Relaxed structures: Sc2ZrIn

In Sc2ZrIn, every Sc atom was replaced by Mg, Lu or Hf. Each began in the structure of Sc2ZrIn, and the atoms and the lattice relaxed within its symmetry.

Sc2ZrIn (P4/mmm), relaxed in AM05 (VASP):
{"group": "P4/mmm", "cell": {"a": 3.286, "c": 8.292}, "sites": [["In", "1d", 0.5, 0.5, 0.5], ["Sc", "2g", 0, 0, 0.2561], ["Zr", "1c", 0.5, 0.5, 0]]}

Sc2ZrIn (P4/mmm), relaxed in TM (VASP):
{"group": "P4/mmm", "cell": {"a": 3.309, "c": 8.304}, "sites": [["In", "1d", 0.5, 0.5, 0.5], ["Sc", "2g", 0, 0, 0.2588], ["Zr", "1c", 0.5, 0.5, 0]]}

Sc2ZrIn (P4/mmm), relaxed in HISS (our DFT code):
{"group": "P4/mmm", "cell": {"a": 3.355, "c": 8.26}, "sites": [["In", "1d", 0.5, 0.5, 0.5], ["Sc", "2g", 0, 0, 0.2582], ["Zr", "1c", 0.5, 0.5, 0]]}

Sc2ZrIn (P4/mmm), relaxed in optB88-vdW (CP2K):
{"group": "P4/mmm", "cell": {"a": 3.311, "c": 8.375}, "sites": [["In", "1d", 0.5, 0.5, 0.5], ["Sc", "2g", 0, 0, 0.2538], ["Zr", "1c", 0.5, 0.5, 0]]}

Mg2ZrIn (P4/mmm), relaxed in PBEsol (our DFT code):
{"group": "P4/mmm", "cell": {"a": 3.214, "c": 8.415}, "sites": [["In", "1d", 0.5, 0.5, 0.5], ["Mg", "2g", 0, 0, 0.2536], ["Zr", "1c", 0.5, 0.5, 0]]}

Mg2ZrIn (P4/mmm), relaxed in TM (VASP):
{"group": "P4/mmm", "cell": {"a": 3.222, "c": 8.347}, "sites": [["In", "1d", 0.5, 0.5, 0.5], ["Mg", "2g", 0, 0, 0.2557], ["Zr", "1c", 0.5, 0.5, 0]]}

Mg2ZrIn (P4/mmm), relaxed in HISS (our DFT code):
{"group": "P4/mmm", "cell": {"a": 3.217, "c": 8.643}, "sites": [["In", "1d", 0.5, 0.5, 0.5], ["Mg", "2g", 0, 0, 0.2528], ["Zr", "1c", 0.5, 0.5, 0]]}

Mg2ZrIn (P4/mmm), relaxed in HSE06 (our DFT code):
{"group": "P4/mmm", "cell": {"a": 3.217, "c": 8.643}, "sites": [["In", "1d", 0.5, 0.5, 0.5], ["Mg", "2g", 0, 0, 0.2518], ["Zr", "1c", 0.5, 0.5, 0]]}

Mg2ZrIn (P4/mmm), relaxed in optB88-vdW (CP2K):
{"group": "P4/mmm", "cell": {"a": 3.224, "c": 8.919}, "sites": [["In", "1d", 0.5, 0.5, 0.5], ["Mg", "2g", 0, 0, 0.2446], ["Zr", "1c", 0.5, 0.5, 0]]}

Lu2ZrIn (P4/mmm), unstable to distortion according to a learned potential, relaxed in PBEsol (our DFT code):
{"group": "P4/mmm", "cell": {"a": 3.369, "c": 8.614}, "sites": [["In", "1d", 0.5, 0.5, 0.5], ["Lu", "2g", 0, 0, 0.2543], ["Zr", "1c", 0.5, 0.5, 0]]}

Lu2ZrIn (P4/mmm), unstable to distortion according to a learned potential, relaxed in HISS (our DFT code):
{"group": "P4/mmm", "cell": {"a": 3.478, "c": 8.556}, "sites": [["In", "1d", 0.5, 0.5, 0.5], ["Lu", "2g", 0, 0, 0.258], ["Zr", "1c", 0.5, 0.5, 0]]}

Lu2ZrIn (P4/mmm), unstable to distortion according to a learned potential, relaxed in HSE06 (our DFT code):
{"group": "P4/mmm", "cell": {"a": 3.46, "c": 8.641}, "sites": [["In", "1d", 0.5, 0.5, 0.5], ["Lu", "2g", 0, 0, 0.2563], ["Zr", "1c", 0.5, 0.5, 0]]}

Lu2ZrIn (P4/mmm), unstable to distortion according to a learned potential, relaxed in optB88-vdW (CP2K):
{"group": "P4/mmm", "cell": {"a": 3.398, "c": 8.734}, "sites": [["In", "1d", 0.5, 0.5, 0.5], ["Lu", "2g", 0, 0, 0.2517], ["Zr", "1c", 0.5, 0.5, 0]]}

Hf2ZrIn (P4/mmm), relaxed in PBEsol (our DFT code):
{"group": "P4/mmm", "cell": {"a": 3.104, "c": 8.998}, "sites": [["Hf", "2g", 0, 0, 0.248], ["In", "1d", 0.5, 0.5, 0.5], ["Zr", "1c", 0.5, 0.5, 0]]}

Hf2ZrIn (P4/mmm), relaxed in AM05 (VASP):
{"group": "P4/mmm", "cell": {"a": 3.101, "c": 9.0}, "sites": [["Hf", "2g", 0, 0, 0.2481], ["In", "1d", 0.5, 0.5, 0.5], ["Zr", "1c", 0.5, 0.5, 0]]}

Hf2ZrIn (P4/mmm), relaxed in TM (VASP):
{"group": "P4/mmm", "cell": {"a": 3.113, "c": 9.035}, "sites": [["Hf", "2g", 0, 0, 0.2497], ["In", "1d", 0.5, 0.5, 0.5], ["Zr", "1c", 0.5, 0.5, 0]]}

Hf2ZrIn (P4/mmm), relaxed in HISS (our DFT code):
{"group": "P4/mmm", "cell": {"a": 3.128, "c": 9.254}, "sites": [["Hf", "2g", 0, 0, 0.2465], ["In", "1d", 0.5, 0.5, 0.5], ["Zr", "1c", 0.5, 0.5, 0]]}

Hf2ZrIn (P4/mmm), relaxed in HSE06 (our DFT code):
{"group": "P4/mmm", "cell": {"a": 3.128, "c": 9.272}, "sites": [["Hf", "2g", 0, 0, 0.246], ["In", "1d", 0.5, 0.5, 0.5], ["Zr", "1c", 0.5, 0.5, 0]]}

Hf2ZrIn (P4/mmm), relaxed in optB88-vdW (CP2K):
{"group": "P4/mmm", "cell": {"a": 3.148, "c": 9.103}, "sites": [["Hf", "2g", 0, 0, 0.2462], ["In", "1d", 0.5, 0.5, 0.5], ["Zr", "1c", 0.5, 0.5, 0]]}

Lu2ZrIn (P4/mmm), held on the lattice of Sc2ZrIn, relaxed in r2SCAN (our DFT code):
{"group": "P4/mmm", "cell": {"a": 3.343, "c": 8.283}, "sites": [["In", "1d", 0.5, 0.5, 0.5], ["Lu", "2g", 0, 0, 0.2562], ["Zr", "1c", 0.5, 0.5, 0]]}

Lu2ZrIn (P4/mmm), held on the lattice of Sc2ZrIn, relaxed in PBEsol (our DFT code):
{"group": "P4/mmm", "cell": {"a": 3.28, "c": 8.286}, "sites": [["In", "1d", 0.5, 0.5, 0.5], ["Lu", "2g", 0, 0, 0.2539], ["Zr", "1c", 0.5, 0.5, 0]]}

Lu2ZrIn (P4/mmm), held on the lattice of Sc2ZrIn, relaxed in HISS (our DFT code):
{"group": "P4/mmm", "cell": {"a": 3.352, "c": 8.275}, "sites": [["In", "1d", 0.5, 0.5, 0.5], ["Lu", "2g", 0, 0, 0.2584], ["Zr", "1c", 0.5, 0.5, 0]]}

Lu2ZrIn (P4/mmm), held on the lattice of Sc2ZrIn, relaxed in HSE06 (our DFT code):
{"group": "P4/mmm", "cell": {"a": 3.341, "c": 8.31}, "sites": [["In", "1d", 0.5, 0.5, 0.5], ["Lu", "2g", 0, 0, 0.2568], ["Zr", "1c", 0.5, 0.5, 0]]}

Lu2ZrIn (P4/mmm), held on the lattice of Sc2ZrIn, relaxed in optB88-vdW (CP2K):
{"group": "P4/mmm", "cell": {"a": 3.311, "c": 8.375}, "sites": [["In", "1d", 0.5, 0.5, 0.5], ["Lu", "2g", 0, 0, 0.2523], ["Zr", "1c", 0.5, 0.5, 0]]}
